Crystal record: IrBO3 (R-3c)

This crystal was built from RhBO3 (R-3c) by replacing Rh by Ir.

r2SCAN: meta-GGA DFT (our DFT code), gave the structure
HSE06: hybrid DFT (our DFT code), relaxed for itself
PBEsol: plane-wave DFT (our DFT code), relaxed for itself
DD-r2SCANH+SOC: dielectric-dependent hybrid DFT (our DFT code), at the r2SCAN geometry

Computing times, on virtual CPUs of a shared AMD EPYC server
Method | k-points | One run
r2SCAN (our DFT code) | 8×8×8 | 46 s on 1 CPU
r2SCAN (VASP) | 8×8×8 | not given
PBEsol (our DFT code) | 8×8×8 | 32 s on 1 CPU
SCAN (VASP) | 8×8×8 | not given
TASK (VASP) | 8×8×8 | not given
DD-r2SCANH+SOC (our DFT code) | 5×5×5 | 5.3 min on 6 CPUs
HSE06 (our DFT code) | 8×8×8 | 54 s on 6 CPUs
HSE06 (VASP) | 5×5×5 | not given
RPA@r2SCAN (VASP) | n/a | not given
HSE06+BSE (VASP) | 7×7×7 | not given
One run is the wall time to compute the 10-atom cell from scratch, at fixed geometry with those k-points, plus any analysis of its bands, orbitals and charges, which differs between methods. One run of DD-r2SCANH+SOC (our DFT code) leaves out the run for its permittivity. The time of a method with +BSE in its name includes its semilocal bands and screening, but not the run whose gap it borrows. The RPA's time for a cell covers about twenty starts of its program, on the primitive cell and several k-meshes, which count as one run.

DD-r2SCANH is a dielectric-dependent global hybrid on r2SCAN, whose share of exact exchange is 1/ε∞. By the cell's electronic permittivity in r2SCAN, 1/ε∞ is 16.6%.

Property | Method and value
Band gap (eV) | r2SCAN gives 2.10, HSE06 gives 3.61, PBEsol gives 1.69, DD-r2SCANH+SOC gives 3.66
Formation energy (eV/atom) | r2SCAN gives −1.596, HSE06 gives −1.562, PBEsol gives −1.457
Volume per atom (Å³) | r2SCAN gives 9.22, HSE06 gives 9.12, PBEsol gives 9.08
Bulk modulus (GPa) | HSE06 gives 255, PBEsol gives 248
Harmonic-mean electron mass (m_e) | r2SCAN gives 2.123, HSE06 gives 1.837
Shear modulus (GPa) | HSE06 gives 119, PBEsol gives 106
Debye temperature from elasticity (K) | HSE06 gives 575, PBEsol gives 543
Highest TO phonon at Γ (cm⁻¹) | r2SCAN gives 1314, HSE06 gives 1336, PBEsol gives 1301

In r2SCAN the gap is nearly direct; the valence edge is mainly Ir d; the conduction edge is mainly Ir d. Excitons were added by the Bethe-Salpeter equation (HSE06+BSE, in VASP), on r2SCAN bands moved rigidly to the gap of HSE06. In tests, such excitons' binding energies lay 10 to 90% above those of published calculations. The ions are held still. In a polar crystal their screening weakens the real binding, at times severalfold if it is well under 1 eV. In HSE06+BSE, the lowest direct exciton's binding energy is 1.27 eV. The binding energy counts from the smallest direct gap, and that exciton is dark or weak.

At 0 K, r2SCAN finds no imaginary vibration at the zone centre. The RPA's numerical error is about 5 meV per atom in a crystal with a clear gap and 15 in one without (40 in a magnetic metal), or at times three times that, so it doesn't resolve smaller differences. In RPA@r2SCAN (VASP), at the r2SCAN geometry, this crystal's formation energy from the elements is −1.584 eV/atom.

Trigonal, R-3c (No. 167, hexagonal axes), with a = 4.686 Å, c = 14.536 Å
B 6a (0, 0, 1/4)
O 18e (0, 0.2930, 1/4)
Ir 6b (0, 0, 0)

B has 3 O at 1.37 Å; Ir has 6 O at 2.06 Å.